Crystal record: SmTeF (P4/nmm)

This crystal was built from SmSF (P4/nmm) by replacing S by Te.

Method
PBEsol: plane-wave DFT (VASP), gave the structure
SevenNet-l3i5: machine-learned potential, relaxed for itself
r2SCAN: meta-GGA DFT (VASP), at the PBEsol geometry
vdW-DF2: plane-wave DFT (VASP), at the PBEsol geometry

Computing times, on virtual CPUs of a shared Intel Xeon server
Method | k-points | One run
PBEsol (VASP) | 10×10×6 | 2.8 min on 12 CPUs
vdW-DF2 (VASP) | 10×10×6 | 12 min on 6 CPUs
r2SCAN (VASP) | 10×10×6 | 8.7 min on 16 CPUs
SevenNet-l3i5 | n/a | under 1 s on 1 CPU
One run is the wall time to compute the 6-atom cell from scratch, at fixed geometry with those k-points, plus any analysis of its bands, orbitals and charges, which differs between methods.

PBEsol: Without U the 4f levels lie too near the Fermi level. r2SCAN: Without U the 4f levels lie too near the Fermi level. vdW-DF2: Without U the 4f levels lie too near the Fermi level. vdW-DF2 is the second nonlocal van der Waals functional, made for molecules. The density of states is a broadened average over interpolated bands, and can be 20% or more from the value at the Fermi level itself. The spins were started parallel, and another order may lie lower.

Properties
Property | Method and value
Formation energy (eV/atom) | PBEsol gives −2.492, SevenNet-l3i5 gives −2.612
Spin moment per atom (μB) | PBEsol gives 1.76, r2SCAN gives 1.73, vdW-DF2 gives 1.76
Volume per atom (Å³) | PBEsol gives 21.27, SevenNet-l3i5 gives 22.11
Bulk modulus (GPa) | SevenNet-l3i5 gives 80
Density of states at E_F (states/eV per atom) | PBEsol gives 3.51, r2SCAN gives 1.05, vdW-DF2 gives 2.18

It has no band gap in PBEsol, and the states at the Fermi level are mainly Sm f. The hybrid HSE06 in the program VASP has no result, as it failed a test of convergence.

Stability
At 0 K, SevenNet-l3i5 finds no imaginary vibration in a supercell of 24 atoms.

Structure
The crystal is tetragonal, P4/nmm (No. 129, origin choice 1), with a = 4.097 Å, c = 7.605 Å. Its sites are F 2a (0, 0, 0); Te 2c (0, 1/2, 0.371); Sm 2c (1/2, 0, 0.188).